Relaxed structures: Ba3ZrNb2O9

The amount of Bi in Ba3ZrNb2O9 was varied, by putting it in place of one Nb atom in cells of 45 and 30 atoms. In each cell the atoms and the lattice relaxed.

Bi substituting for Nb in Ba3ZrNb2O9 (P-3m1), 16.7% Bi, relaxed in PBEsol:
{"group": "R3", "cell": {"a": 10.187, "c": 21.521}, "sites": [["Ba", "3a", 0, 0, 0.2782], ["Ba", "3a", 0, 0, 0.612], ["Ba", "3a", 0, 0, 0.9476], ["Ba", "9b", 0.0012, 0.6699, 0.1665], ["Ba", "9b", 0.0018, 0.3348, 0.0564], ["Bi", "3a", 0, 0, 0.7788], ["Nb", "3a", 0, 0, 0.1139], ["Nb", "3a", 0, 0, 0.4466], ["Nb", "9b", 0.0095, 0.3363, 0.2228], ["O", "9b", 0.0039, 0.5045, 0.9424], ["O", "9b", 0.0113, 0.1675, 0.1686], ["O", "9b", 0.0126, 0.203, 0.8324], ["O", "9b", 0.1594, 0.335, 0.944], ["O", "9b", 0.1619, 0.669, 0.3832], ["O", "9b", 0.1619, 0.1607, 0.0576], ["O", "9b", 0.1647, 0.1621, 0.391], ["O", "9b", 0.1651, 0.0045, 0.5016], ["O", "9b", 0.1653, 0.3367, 0.6083], ["Zr", "9b", 0.0021, 0.6611, 0.6663]]}

Bi substituting for Nb in Ba3ZrNb2O9 (P-3m1), 25% Bi, relaxed in PBEsol:
30
Lattice="2.9368 -5.0887 0.0007 2.933 5.0865 0.0072 0.0197 0.0094 14.6134" pbc="T T T"
O 4.182 0.698 0.878
O 2.695 3.298 0.877
Ba 2.889 -1.709 1.024
O 1.16 0.694 1.382
Bi 2.898 1.69 2.386
O 1.819 -2.346 3.589
Ba 2.94 -5.069 3.815
O 3.143 0.048 4.102
O 1.614 2.738 4.106
Nb 2.966 -1.666 4.973
O 2.859 -3.387 6.116
O 1.418 -0.906 6.116
Ba 2.936 1.709 6.227
O 4.293 -0.893 6.389
Zr 5.858 0.004 7.417
O 1.539 0.9 8.538
Ba 2.929 -1.687 8.575
O 4.435 0.911 8.664
O 2.99 3.407 8.664
Nb 2.936 1.709 9.789
Ba 2.946 -5.069 10.932
O 4.359 -2.558 10.898
O 2.893 -0.012 10.897
O 4.368 2.538 11.009
Nb 2.946 -1.676 12.072
O 4.434 -0.82 13.113
O 2.998 -3.306 13.323
O 1.563 -0.813 13.322
Ba 2.931 1.707 13.273
Zr 5.839 -0.006 14.496
